Relaxed structures: InGa7P6As2

One point defect at a time was put into InGa7P6As2: As vacancy (site 2 of 2); P-on-As antisite (site 2 of 2). The perfect cell has 32 atoms. Its lattice was held, and the atoms relaxed.

InGa7P6As2 (Cm), relaxed in r2SCAN:
{"group": "Cm", "cell": {"a": 25.797, "b": 3.932, "c": 6.814, "beta": 95.08}, "sites": [["As", "2a", 0.2795, 0.5, 0.5961], ["As", "2a", 0.2813, 0, 0.0906], ["Ga", "2a", 0.0012, 0, 0.0007], ["Ga", "2a", 0.125, 0.5, 0.8782], ["Ga", "2a", 0.127, 0, 0.3719], ["Ga", "2a", 0.2457, 0, 0.7491], ["Ga", "2a", 0.249, 0.5, 0.2489], ["Ga", "2a", 0.3748, 0.5, 0.6287], ["Ga", "2a", 0.3767, 0, 0.1225], ["In", "2a", 0.0005, 0.5, 0.5007], ["P", "2a", 0.033, 0.5, 0.8593], ["P", "2a", 0.0356, 0, 0.3296], ["P", "2a", 0.1537, 0, 0.7182], ["P", "2a", 0.1572, 0.5, 0.2181], ["P", "2a", 0.402, 0, 0.4679], ["P", "2a", 0.4082, 0.5, 0.9695]]}

InGa7P6As2 (Cm), relaxed in PBEsol:
{"group": "Cm", "cell": {"a": 25.729, "b": 3.923, "c": 6.795, "beta": 95.06}, "sites": [["As", "2a", 0.2796, 0.5, 0.5962], ["As", "2a", 0.2814, 0, 0.0905], ["Ga", "2a", 0.0011, 0, 0.0005], ["Ga", "2a", 0.125, 0.5, 0.8782], ["Ga", "2a", 0.127, 0, 0.372], ["Ga", "2a", 0.2455, 0, 0.749], ["Ga", "2a", 0.249, 0.5, 0.2489], ["Ga", "2a", 0.375, 0.5, 0.6289], ["Ga", "2a", 0.3769, 0, 0.1223], ["In", "2a", 0.0005, 0.5, 0.5008], ["P", "2a", 0.0329, 0.5, 0.8593], ["P", "2a", 0.0355, 0, 0.3297], ["P", "2a", 0.1535, 0, 0.7181], ["P", "2a", 0.1572, 0.5, 0.2182], ["P", "2a", 0.4021, 0, 0.4679], ["P", "2a", 0.4082, 0.5, 0.9695]]}

InGa7P6As2 (Cm), relaxed in r2SCAN+rVV10:
{"group": "Cm", "cell": {"a": 25.717, "b": 3.919, "c": 6.792, "beta": 95.08}, "sites": [["As", "2a", 0.2795, 0.5, 0.5962], ["As", "2a", 0.2814, 0, 0.0904], ["Ga", "2a", 0.0011, 0, 0.0006], ["Ga", "2a", 0.125, 0.5, 0.8782], ["Ga", "2a", 0.1271, 0, 0.3719], ["Ga", "2a", 0.2456, 0, 0.7491], ["Ga", "2a", 0.2491, 0.5, 0.2489], ["Ga", "2a", 0.3748, 0.5, 0.6289], ["Ga", "2a", 0.3767, 0, 0.1223], ["In", "2a", 0.0004, 0.5, 0.5008], ["P", "2a", 0.033, 0.5, 0.8594], ["P", "2a", 0.0356, 0, 0.3295], ["P", "2a", 0.1536, 0, 0.7181], ["P", "2a", 0.1573, 0.5, 0.2181], ["P", "2a", 0.4019, 0, 0.4679], ["P", "2a", 0.4082, 0.5, 0.9695]]}

A neutral As vacancy (site 2 of 2) in InGa7P6As2 (Cm), 32-atom cell, relaxed in r2SCAN:
31
Lattice="0 7.8632 0 0.6017 3.9316 -6.7874 -12.8984 -1.9658 0.0034" pbc="T T T"
Ga 0.601 3.943 -6.785
P -9.96 5.918 -6.589
P -9.894 9.874 -6.587
Ga -2.774 5.825 -5.929
Ga -2.714 9.832 -5.943
P -0.365 5.881 -5.828
P -0.339 9.842 -5.838
Ga -5.883 7.795 -5.079
Ga -6.171 3.655 -4.951
P -3.538 7.849 -4.858
P -3.702 3.856 -4.849
Ga -8.99 2.113 -4.312
Ga -9.3 5.974 -4.263
As -6.871 5.854 -4.04
In -12.537 0.052 -3.42
In -12.571 3.924 -3.407
P -10.034 3.978 -3.187
P -9.988 8.004 -3.241
Ga -3.069 3.915 -2.539
Ga -3.01 7.85 -2.514
P -0.65 7.89 -2.254
P -0.726 3.939 -2.249
Ga -6.281 1.935 -1.653
Ga -6.269 5.917 -1.692
P -3.932 1.944 -1.482
P -3.914 5.89 -1.475
Ga -9.65 0.035 -0.891
Ga -9.666 3.961 -0.839
As -7.228 -0.017 -0.582
As -7.213 3.942 -0.612
Ga -0.055 3.928 -0.006

A neutral As vacancy (site 2 of 2) in InGa7P6As2 (Cm), 32-atom cell, relaxed in PBEsol:
31
Lattice="0 7.8459 0 0.5989 3.9229 -6.7686 -12.8645 -1.9615 0.001" pbc="T T T"
Ga -12.261 1.975 -6.76
P -9.939 5.903 -6.572
P -9.863 9.855 -6.565
Ga -2.785 5.806 -5.912
Ga -2.709 9.813 -5.926
P -0.376 5.866 -5.812
P -0.338 9.822 -5.821
Ga -5.87 7.789 -5.06
Ga -6.176 3.606 -4.915
P -3.711 3.841 -4.834
P -3.524 7.833 -4.844
Ga -8.943 2.115 -4.301
Ga -9.278 5.965 -4.254
As -6.851 5.831 -4.037
In -12.498 0.057 -3.415
In -12.534 3.913 -3.404
P -10.003 3.97 -3.182
P -9.954 7.997 -3.238
Ga -3.062 3.907 -2.535
Ga -2.994 7.832 -2.506
P -0.723 3.932 -2.245
P -0.633 7.874 -2.249
Ga -6.272 1.931 -1.681
Ga -6.258 5.913 -1.69
P -3.921 1.939 -1.482
P -3.902 5.877 -1.472
Ga -9.625 0.036 -0.892
Ga -9.647 3.953 -0.837
As -7.207 -0.01 -0.569
As -7.196 3.934 -0.615
Ga -0.058 3.917 -0.004

A neutral As vacancy (site 2 of 2) in InGa7P6As2 (Cm), 32-atom cell, relaxed in r2SCAN+rVV10:
31
Lattice="0 7.8383 0 0.5997 3.9192 -6.7659 -12.8584 -1.9596 0.0031" pbc="T T T"
Ga -12.256 1.972 -6.758
P -9.934 5.901 -6.57
P -9.859 9.848 -6.567
Ga -2.78 5.798 -5.906
Ga -2.708 9.799 -5.922
P -0.374 5.859 -5.81
P -0.34 9.813 -5.819
Ga -5.869 7.779 -5.054
Ga -6.179 3.619 -4.923
P -3.71 3.833 -4.83
P -3.527 7.822 -4.841
Ga -8.924 2.123 -4.307
Ga -9.271 5.963 -4.252
As -6.85 5.831 -4.03
In -12.487 0.057 -3.411
In -12.525 3.909 -3.4
P -9.994 3.968 -3.182
P -9.942 7.997 -3.241
Ga -3.063 3.901 -2.532
Ga -2.994 7.822 -2.505
P -0.726 3.927 -2.244
P -0.637 7.867 -2.248
Ga -6.254 5.898 -1.688
Ga -6.263 1.925 -1.647
P -3.919 1.934 -1.478
P -3.903 5.87 -1.47
Ga -9.622 0.04 -0.896
Ga -9.639 3.951 -0.838
As -7.208 -0.018 -0.575
As -7.193 3.928 -0.607
Ga -0.06 3.914 -0.005

A neutral P-on-As antisite (site 2 of 2) in InGa7P6As2 (Cm), 32-atom cell, relaxed in r2SCAN:
32
Lattice="0 7.8632 0 0.6017 3.9316 -6.7874 -12.8984 -1.9658 0.0034" pbc="T T T"
Ga 0.578 3.934 -6.785
P -9.946 5.896 -6.577
P -9.932 9.83 -6.566
Ga -2.726 5.897 -5.961
Ga -2.698 9.829 -5.958
P -0.353 5.897 -5.833
P -0.334 9.829 -5.831
Ga -5.914 3.892 -5.063
Ga -5.912 7.903 -5.062
P -3.552 3.923 -4.87
P -3.549 7.872 -4.869
Ga -9.225 1.966 -4.259
Ga -9.288 5.897 -4.262
P -6.848 1.966 -4.042
As -6.852 5.897 -4.045
In -12.595 0.006 -3.396
In 0.299 5.892 -3.404
P -10.074 3.923 -3.177
P -10.07 7.871 -3.176
Ga -3.052 3.931 -2.525
Ga -3.042 7.863 -2.524
P -0.718 3.931 -2.237
P -0.702 7.864 -2.237
Ga -6.286 1.965 -1.735
Ga -6.275 5.898 -1.688
P -3.935 1.965 -1.491
P -3.924 5.899 -1.48
Ga -9.642 -0.002 -0.83
Ga -9.645 3.933 -0.831
As -7.202 0.002 -0.613
As -7.202 3.93 -0.613
Ga -0.032 3.929 -0.004

A neutral P-on-As antisite (site 2 of 2) in InGa7P6As2 (Cm), 32-atom cell, relaxed in PBEsol:
32
Lattice="0 7.8459 0 0.5989 3.9229 -6.7686 -12.8645 -1.9615 0.001" pbc="T T T"
Ga 0.577 3.926 -6.763
P -9.924 5.883 -6.561
P -9.908 9.809 -6.549
Ga -2.725 5.884 -5.945
Ga -2.69 9.808 -5.943
P -0.357 5.884 -5.818
P -0.332 9.808 -5.815
Ga -5.895 3.881 -5.048
Ga -5.893 7.888 -5.047
P -3.541 3.913 -4.858
P -3.537 7.856 -4.856
Ga -9.201 1.962 -4.25
Ga -9.269 5.884 -4.254
P -6.828 1.961 -4.033
As -6.833 5.884 -4.037
In -12.561 0.007 -3.39
In 0.297 5.878 -3.396
P -10.049 3.914 -3.171
P -10.044 7.855 -3.169
Ga -3.045 3.923 -2.519
Ga -3.032 7.846 -2.517
P -0.715 3.922 -2.232
P -0.695 7.846 -2.231
Ga -6.271 1.961 -1.734
Ga -6.261 5.885 -1.685
P -3.926 1.96 -1.489
P -3.914 5.886 -1.477
Ga -9.623 -0.002 -0.828
Ga -9.626 3.925 -0.828
As -7.186 0.003 -0.611
As -7.186 3.92 -0.612
Ga -0.032 3.92 -0.002

A neutral P-on-As antisite (site 2 of 2) in InGa7P6As2 (Cm), 32-atom cell, relaxed in r2SCAN+rVV10:
32
Lattice="0 7.8383 0 0.5997 3.9192 -6.7659 -12.8584 -1.9596 0.0031" pbc="T T T"
Ga 0.577 3.922 -6.762
P -9.918 5.877 -6.556
P -9.903 9.799 -6.545
Ga -2.72 5.878 -5.943
Ga -2.689 9.798 -5.94
P -0.353 5.878 -5.816
P -0.332 9.798 -5.813
Ga -5.893 3.879 -5.046
Ga -5.891 7.878 -5.046
P -3.539 3.911 -4.855
P -3.536 7.847 -4.853
Ga -9.258 5.878 -4.251
Ga -9.195 1.96 -4.247
P -6.825 1.959 -4.031
As -6.829 5.879 -4.034
In -12.554 0.006 -3.387
In 0.299 5.873 -3.394
P -10.04 3.911 -3.168
P -10.037 7.847 -3.167
Ga -3.045 3.919 -2.517
Ga -3.033 7.839 -2.515
P -0.717 3.919 -2.23
P -0.699 7.839 -2.229
Ga -6.27 1.959 -1.73
Ga -6.259 5.879 -1.683
P -3.926 1.958 -1.486
P -3.914 5.88 -1.475
Ga -9.613 -0.002 -0.826
Ga -9.616 3.921 -0.827
As -7.181 0.002 -0.61
As -7.181 3.917 -0.61
Ga -0.032 3.916 -0.002
